Relaxed structures: Ni2CuSn

Films of Ni2CuSn with (100) faces were cut to different thicknesses. Each has the bulk's composition, and bare surfaces. Indices refer to the conventional cell of the ordered crystal (Ama2). On the hexagonal axes of the simpler crystal in which Ni and Cu aren't told apart, (100) is of the type {0001}. The in-plane lattice was held at the bulk's, and all atoms relaxed.

The (100) surface of Ni2CuSn (Ama2), 4.3 Å film, relaxed in PBE (VASP):
8
Lattice="5.3956 -0.0003 0 -2.6415 4.6401 0 0 0 15.1511" pbc="T T F"
Sn 2.711 1.528 6.248
Cu -1.349 3.854 6.517
Ni -0.003 1.553 6.634
Ni 1.358 3.828 6.672
Ni 1.41 0.786 8.48
Ni 4.062 0.795 8.517
Cu 2.77 3.127 8.634
Sn 0.057 3.089 8.903

The (100) surface of Ni2CuSn (Ama2), 6.5 Å film, relaxed in PBE (VASP):
12
Lattice="5.3956 -0.0003 0 -2.6415 4.6401 0 0 0 17.3022" pbc="T T F"
Sn 2.687 1.528 6.296
Cu -1.373 3.874 6.487
Ni -0.009 1.475 6.611
Ni 1.419 3.881 6.605
Ni 1.379 0.757 8.651
Ni 4.066 0.794 8.651
Sn 0.072 3.083 8.651
Cu 2.766 3.174 8.651
Ni -0.009 1.475 10.691
Ni 1.419 3.881 10.697
Cu -1.373 3.874 10.815
Sn 2.687 1.528 11.006

The (100) surface of Ni2CuSn (Ama2), 8.6 Å film, relaxed in PBE (VASP):
16
Lattice="5.3956 -0.0003 0 -2.6415 4.6401 0 0 0 19.4532" pbc="T T F"
Sn 2.698 1.521 6.287
Cu -1.367 3.869 6.479
Ni -0.007 1.508 6.608
Ni 1.39 3.855 6.606
Ni 1.357 0.749 8.605
Ni 4.106 0.772 8.633
Cu 2.766 3.208 8.629
Sn 0.081 3.082 8.705
Sn 2.704 1.504 10.749
Ni -0.006 1.504 10.82
Cu -1.416 3.899 10.825
Ni 1.417 3.855 10.848
Ni 1.371 0.772 12.847
Ni 4.103 0.775 12.846
Cu 2.767 3.15 12.974
Sn 0.069 3.096 13.166
